Relaxed structures: CaSrO4

A uniaxial stress strained CaSrO4 along [001]. Positive strain is tensile. The atoms and the rest of the lattice relaxed, so that the only stress is the imposed one.

CaSrO4 (I422), -1.5% uniaxial strain along [001], relaxed in PBEsol:
{"group": "I422", "cell": {"a": 4.862, "c": 6.212}, "sites": [["Ca", "2a", 0, 0, 0], ["O", "8j", 0.1079, 0.3921, 0.25], ["Sr", "2b", 0, 0, 0.5]]}

CaSrO4 (I422), +1.5% uniaxial strain along [001], relaxed in PBEsol:
{"group": "I422", "cell": {"a": 4.841, "c": 6.401}, "sites": [["Ca", "2a", 0, 0, 0], ["O", "8j", 0.1087, 0.3913, 0.25], ["Sr", "2b", 0, 0, 0.5]]}

CaSrO4 (I422), +3% uniaxial strain along [001], relaxed in PBEsol:
{"group": "I422", "cell": {"a": 4.833, "c": 6.496}, "sites": [["Ca", "2a", 0, 0, 0], ["O", "8j", 0.109, 0.391, 0.25], ["Sr", "2b", 0, 0, 0.5]]}

CaSrO4 (I422), +3% uniaxial strain along [001], other dimensions held, relaxed in PBEsol:
{"group": "I422", "cell": {"a": 4.851, "c": 6.496}, "sites": [["Ca", "2a", 0, 0, 0], ["O", "8j", 0.1087, 0.3913, 0.25], ["Sr", "2b", 0, 0, 0.5]]}
